Relaxed structures: BeF2

In BeF2, every F atom was replaced by H or Cl. Each began in the structure of BeF2, and the atoms and the lattice relaxed within its symmetry.

BeH2 (P3121), relaxed in PBEsol (VASP):
{"group": "P3_121", "cell": {"a": 4.093, "c": 4.496}, "sites": [["Be", "3a", 0, 0.47, "2/3"], ["H", "6c", 0.0951, 0.7208, 0.4192]]}

BeCl2 (P3121), relaxed in PBEsol (VASP):
{"group": "P3_121", "cell": {"a": 5.714, "c": 6.522}, "sites": [["Be", "3a", 0, 0.4562, "2/3"], ["Cl", "6c", 0.0835, 0.6971, 0.4178]]}
